Relaxed structures: Hf3Ti2NbN6

Shear strain was applied to Hf3Ti2NbN6 between [001] and [010]. The strain is the decrease of the right angle between them, in hundredths of a radian. Indices refer to the conventional cell of the ordered crystal (Amm2). Only the atoms relaxed in the strained cells.

Hf3Ti2NbN6 (Amm2), +1.12% shear strain between [001] and [010], relaxed in PBE (VASP):
{"group": "Pm", "cell": {"a": 3.062, "b": 5.375, "c": 8.078, "beta": 100.28}, "sites": [["Hf", "1a", 0.1133, 0, 0.2258], ["Hf", "1a", 0.4418, 0, 0.8838], ["Hf", "1b", 0.2223, 0.5, 0.4451], ["N", "2c", 0.3341, 0.2496, 0.6667], ["N", "2c", 0.6665, 0.2505, 0.3332], ["N", "2c", 0, 0.2552, 0.0009], ["Nb", "1b", 0.8924, 0.5, 0.7826], ["Ti", "1a", 0.7757, 0, 0.5556], ["Ti", "1b", 0.5534, 0.5, 0.1056]]}

Hf3Ti2NbN6 (Amm2), +2.25% shear strain between [001] and [010], relaxed in PBE (VASP):
{"group": "Pm", "cell": {"a": 3.062, "b": 5.375, "c": 8.061, "beta": 99.65}, "sites": [["Hf", "1a", 0.1138, 0, 0.2258], ["Hf", "1a", 0.4417, 0, 0.8837], ["Hf", "1b", 0.222, 0.5, 0.4451], ["N", "2c", 0.3349, 0.2496, 0.6667], ["N", "2c", 0.6664, 0.2505, 0.3332], ["N", "2c", 0.9995, 0.2552, 0.0009], ["Nb", "1b", 0.8935, 0.5, 0.7826], ["Ti", "1a", 0.7735, 0, 0.5555], ["Ti", "1b", 0.554, 0.5, 0.1057]]}

Hf3Ti2NbN6 (Amm2), +3.38% shear strain between [001] and [010], relaxed in PBE (VASP):
{"group": "Pm", "cell": {"a": 3.062, "b": 5.375, "c": 8.045, "beta": 99.02}, "sites": [["Hf", "1a", 0.1142, 0, 0.2257], ["Hf", "1a", 0.4416, 0, 0.8836], ["Hf", "1b", 0.2217, 0.5, 0.4452], ["N", "2c", 0.3356, 0.2496, 0.6667], ["N", "2c", 0.6663, 0.2505, 0.3331], ["N", "2c", 0.999, 0.2552, 0.0009], ["Nb", "1b", 0.8947, 0.5, 0.7827], ["Ti", "1a", 0.7713, 0, 0.5554], ["Ti", "1b", 0.5546, 0.5, 0.1058]]}
